Crystal record: Ta4Ir3 (P6/mmm)

Ta4Ir3 was built from Ta4Co3 (P6/mmm) by replacing Co by Ir.

How was it computed?
The geometry is from r2SCAN (VASP, 450 eV cutoff) under symmetry constraints. Single-point runs followed with the hybrid HSE06 (VASP). Values from PBEsol (Quantum ESPRESSO) and the machine-learned potential MACE-MPA-0 follow a separate relaxation.

Computing times, on virtual CPUs of a shared Intel Xeon server
Method | k-points | One run
r2SCAN (VASP) | 8×8×7 | not given
PBEsol (Quantum ESPRESSO) | 8×8×7 | 1.8 min on 6 CPUs
v2-sregTM (VASP) | 8×8×7 | not given
HSE06 (VASP) | 6×6×6 | not given
MACE-MPA-0 | n/a | under 1 s on 1 CPU
One run is the wall time to compute the 7-atom cell from scratch, at fixed geometry with those k-points, plus any analysis of its bands, orbitals and charges, which differs between methods. HSE06 (VASP) takes its exact exchange from every second k-point along each axis.

A machine-learned potential finds that this structure, once disturbed, distorts and gains at least 10 meV per atom. HSE06 tends to make a metal's bands too wide and its moments too large, so a GGA is often nearer to measurement. The density of states is a broadened average over interpolated bands, and can be 20% or more from the value at the Fermi level itself.

Where are the atoms?
The crystal is hexagonal (P6/mmm). Its primitive cell in POSCAR format:
Ta4Ir3
1.0
5.2017 0 0
-2.6008 4.5048 0
0 0 4.9302
Ir Ta
3 4
Direct
0.5 0 0.5
0.5 0.5 0.5
0 0.5 0.5
0.3333 0.6667 0
0.6667 0.3333 0
0 0 0.2488
0 0 0.7512

What is known of its stability?
At 0 K, MACE-MPA-0 finds a vibration that is very soft or unstable.

What does the calculation predict?
Formation energy (eV/atom): r2SCAN gives −0.531, PBEsol gives −0.471, MACE-MPA-0 gives −0.432
Volume per atom (Å³): r2SCAN gives 16.50, PBEsol gives 16.20, MACE-MPA-0 gives 16.68
Bulk modulus (GPa): MACE-MPA-0 gives 272
Density of states at E_F (states/eV per atom): r2SCAN gives 0.65, HSE06 gives 0.46, PBEsol gives 0.71

It has no band gap in r2SCAN, and the states at the Fermi level are mainly Ta d and Ir d. It has none in HSE06 either.